Relaxed structures: InGaAs2

One point defect at a time was put into InGaAs2: As vacancy (next to 1 Ga and 3 In); Ga-on-In antisite; As interstitial. The perfect cell has 36 atoms. Its lattice was held, and the atoms relaxed.

A neutral As vacancy (next to 1 Ga and 3 In) in InGaAs2 (P3m1), 36-atom cell, relaxed in r2SCAN (VASP):
{"group": "R3m", "cell": {"a": 12.452, "c": 20.591}, "sites": [["As", "3a", 0, 0, 0.321], ["As", "3a", 0, 0, 0.99], ["As", "9b", 0.1069, 0.5535, 0.4816], ["As", "9b", 0.1087, 0.2174, 0.4831], ["As", "9b", 0.1104, 0.5552, 0.8134], ["As", "18c", 0.0024, 0.3245, 0.6566], ["Ga", "3a", 0, 0, 0.1095], ["Ga", "3a", 0, 0, 0.4396], ["Ga", "3a", 0, 0, 0.8017], ["Ga", "18c", 0.0009, 0.3293, 0.443], ["In", "9b", 0.0897, 0.1794, 0.6134], ["In", "9b", 0.1083, 0.5542, 0.6117], ["In", "9b", 0.1088, 0.5544, 0.9427]]}

A neutral As vacancy (next to 1 Ga and 3 In) in InGaAs2 (P3m1), 36-atom cell, relaxed in PBEsol (GPAW):
{"group": "R3m", "cell": {"a": 12.442, "c": 20.552}, "sites": [["As", "3a", 0, 0, 0.3205], ["As", "3a", 0, 0, 0.9893], ["As", "9b", 0.1061, 0.553, 0.4814], ["As", "9b", 0.1086, 0.2171, 0.4842], ["As", "9b", 0.1106, 0.5553, 0.8138], ["As", "18c", 0.0028, 0.3244, 0.656], ["Ga", "3a", 0, 0, 0.1097], ["Ga", "3a", 0, 0, 0.44], ["Ga", "3a", 0, 0, 0.8003], ["Ga", "18c", 0.0005, 0.3288, 0.4431], ["In", "9b", 0.0887, 0.1774, 0.6142], ["In", "9b", 0.1085, 0.5543, 0.9429], ["In", "9b", 0.1086, 0.5543, 0.6111]]}

A neutral Ga-on-In antisite in InGaAs2 (P3m1), 36-atom cell, relaxed in r2SCAN (VASP):
{"group": "R3m", "cell": {"a": 12.452, "c": 20.591}, "sites": [["As", "3a", 0, 0, 0.2598], ["As", "3a", 0, 0, 0.5999], ["As", "3a", 0, 0, 0.9264], ["As", "9b", 0.2113, 0.1056, 0.7666], ["As", "9b", 0.2218, 0.1109, 0.4371], ["As", "9b", 0.2221, 0.111, 0.1028], ["As", "18c", 0.0009, 0.3341, 0.5926], ["Ga", "3a", 0, 0, 0.7227], ["Ga", "9b", 0.2204, 0.1102, 0.8871], ["Ga", "9b", 0.2209, 0.1104, 0.5572], ["Ga", "9b", 0.2222, 0.1111, 0.2221], ["In", "3a", 0, 0, 0.0549], ["In", "3a", 0, 0, 0.3884], ["In", "18c", 0.0014, 0.3346, 0.3884]]}

A neutral Ga-on-In antisite in InGaAs2 (P3m1), 36-atom cell, relaxed in PBEsol (GPAW):
{"group": "R3m", "cell": {"a": 12.442, "c": 20.552}, "sites": [["As", "3a", 0, 0, 0.2602], ["As", "3a", 0, 0, 0.5995], ["As", "3a", 0, 0, 0.9267], ["As", "9b", 0.2123, 0.1061, 0.7664], ["As", "9b", 0.2219, 0.111, 0.4366], ["As", "9b", 0.2221, 0.111, 0.1024], ["As", "18c", 0.0009, 0.334, 0.5929], ["Ga", "3a", 0, 0, 0.7221], ["Ga", "9b", 0.2206, 0.1103, 0.8874], ["Ga", "9b", 0.2209, 0.1105, 0.5574], ["Ga", "9b", 0.2221, 0.1111, 0.2225], ["In", "3a", 0, 0, 0.0547], ["In", "3a", 0, 0, 0.3883], ["In", "18c", 0.0013, 0.3344, 0.3881]]}

A neutral As interstitial in InGaAs2 (P3m1), 36-atom cell, spin-polarized, relaxed in r2SCAN (VASP):
37
Lattice="-6.8635 3.5947 6.2262 6.8635 7.1894 0 -6.8635 3.5947 -6.2262" pbc="T T T"
As -2.518 4.738 -4.151
Ga -6.863 4.82 -4.154
In -3.179 9.603 -4.155
As 0.718 9.588 -4.151
As -5.676 10.048 -2.946
As 0.739 5.929 -2.212
In -10.358 5.945 -2.056
As -6.117 5.974 -2.063
In -3.486 5.954 -2.084
Ga 0 8.337 -2.09
As 4.358 8.344 -2.088
As -2.45 8.322 -2.034
Ga -6.946 8.297 -1.874
Ga -0.084 4.704 -0.198
In -3.497 2.352 -0.027
As 0.749 2.382 -0.013
As -2.507 4.747 -0.02
As 4.417 4.726 -0.047
Ga -6.912 4.808 -0.008
In -10.346 9.548 0.006
In -3.481 9.535 0.021
As 0.735 9.648 -0.044
Ga -6.86 11.927 0.016
As -2.508 11.939 0.009
As -6.125 9.519 0.143
As 1.184 6.455 0.877
In -10.374 5.947 2.074
In -3.45 5.941 2.075
As -6.113 5.958 2.077
Ga -6.934 8.31 2.081
As -2.444 8.325 2.074
Ga -0.017 8.546 2.078
As 4.431 8.459 2.071
In -3.48 9.536 4.127
As -2.506 4.746 4.168
Ga -6.908 4.804 4.163
As 0.738 9.645 4.198
